Relaxed structures: InGaBi2

In InGaBi2, every Ga atom was replaced by Al or Tl. Each began in the structure of InGaBi2, and the atoms and the lattice relaxed within its symmetry.

InAlBi2 (P3m1), held on the lattice of InGaBi2, relaxed in PBEsol (Quantum ESPRESSO):
{"group": "P3m1", "cell": {"a": 4.601, "c": 7.594}, "sites": [["Al", "1a", 0, 0, 0.4984], ["Bi", "1a", 0, 0, 0.8615], ["Bi", "1c", "2/3", "1/3", 0.3867], ["In", "1c", "2/3", "1/3", 0.0035]]}
